Computed properties of Co3NiV2Si6 (Fmm2)

Co3NiV2Si6 was derived from Co2WSi3 (P-4m2; itself made from CoSi2 by substitution) by replacing W by V, then replacing 25% of the Co by Ni in an ordered pattern.

The geometry is from r2SCAN (our DFT code, 500 eV cutoff) under symmetry constraints. Values from PBEsol (our DFT code), the machine-learned potential PET-OMat-S and AM05 (VASP) follow a separate relaxation.

Computing times, on virtual CPUs of a shared AMD EPYC server
Method | k-points | One run
r2SCAN (our DFT code) | 7×7×7 | 2.1 min on 1 CPU
PBEsol (our DFT code) | 7×7×7 | 87 s on 1 CPU
AM05 (VASP) | 7×7×7 | not given
MVS (VASP) | 7×7×7 | not given
PET-OMat-S | n/a | under 1 s on 1 CPU
One run is the wall time to compute the 12-atom cell from scratch, at fixed geometry with those k-points, plus any analysis of its bands, orbitals and charges, which differs between methods.

The properties listed below are for a state with no moment on Co or Ni. The density of states is a broadened average over interpolated bands, and can be 20% or more from the value at the Fermi level itself.

The crystal is orthorhombic, Fmm2 (No. 42), with a = 7.541 Å, b = 7.559 Å, c = 10.880 Å. Its sites are Si 8c (0, 0.248, 0.4999), 8d (0.250, 0, 0.2497), 8d (0.254, 0, 0.0013); Ni 4a (0, 0, 0.8755); Co 4a (0, 0, 0.3719), 8b (1/4, 1/4, 0.1272); V 8c (0, 0.247, 0.2481).

Formation energy (eV/atom): r2SCAN gives −0.441, PBEsol gives −0.544, PET-OMat-S gives −0.456, AM05 gives −0.553
Volume per atom (Å³): r2SCAN gives 12.92, PBEsol gives 12.84, PET-OMat-S gives 13.16, AM05 gives 12.78
Bulk modulus (GPa): PBEsol gives 195, PET-OMat-S gives 163
Density of states within 0.4 eV of E_F (states/eV per atom): r2SCAN gives 0.33, PBEsol gives 0.36, AM05 gives 0.36
Shear modulus (GPa): PBEsol gives 87, PET-OMat-S gives 71
Debye temperature from elasticity (K): PBEsol gives 567, PET-OMat-S gives 514

It has no band gap in r2SCAN, and the states at the Fermi level are mainly V d and Si p.

At 0 K, r2SCAN finds no imaginary vibration at the zone centre. Its r2SCAN energy of mixing from Co2VSi3 and Ni2VSi3 in the P-4m2 structure is −33 meV/atom.